Computed properties of YAlAs2 (P4/mmm)

This crystal was modelled from ScAlN2 (P4/mmm; itself made from ScN by substitution) by replacing N by As, then replacing Sc by Y.

The geometry is from PBEsol (VASP, 450 eV cutoff) under symmetry constraints. Values from the machine-learned potential PET-OMat-S and r2SCAN+rVV10 (VASP) follow a separate relaxation.

Computing times, on virtual CPUs of a shared server
Method | k-points | Work | Runs | Total CPU time
PBEsol (VASP) | 10×10×7 | 5 cells of 4 atoms, relaxed, some with phonons and elastic constants | 99 | 2.5 h
r2SCAN+rVV10 (VASP) | 10×10×7 | 5 cells of 4 atoms, relaxed | 24 | 67 min
PET-OMat-S | n/a | 5 cells of 4 atoms, relaxed, some with phonons and elastic constants | 75 | 0.4 min
This crystal was computed as one of a series. A total includes any relaxation, mostly from another method's geometry, and further runs for band edges, spin states, other properties or references, whose cells and meshes can differ.

A machine-learned potential finds that this structure, once disturbed, distorts and gains at least 71 meV per atom. The Fermi velocity is from interpolated bands, which at times puts it 10 to 20% too low.

Property | Method and value
Formation energy (eV/atom) | PBEsol gives −0.731, PET-OMat-S gives −0.709, r2SCAN+rVV10 gives −0.867
Volume per atom (Å³) | PBEsol gives 21.77, PET-OMat-S gives 22.65, r2SCAN+rVV10 gives 22.15
Bulk modulus (GPa) | PBEsol gives 78, PET-OMat-S gives 78
Shear modulus (GPa) | PBEsol gives 39, PET-OMat-S gives 36
Debye temperature from elasticity (K) | PBEsol gives 331, PET-OMat-S gives 320
Highest phonon at Γ (cm⁻¹) | PBEsol gives 238, PET-OMat-S gives 226
Mean Fermi velocity (10⁵ m/s) | PBEsol gives 5.9, r2SCAN+rVV10 gives 6.1

It has no band gap in PBEsol.

At 0 K, PBEsol finds it unstable, with imaginary vibration at the zone centre (down to 69i cm⁻¹).

Tetragonal, P4/mmm (No. 123), with a = 3.921 Å, c = 5.665 Å
As 1b (0, 0, 1/2), 1c (1/2, 1/2, 0)
Al 1a (0, 0, 0)
Y 1d (1/2, 1/2, 1/2)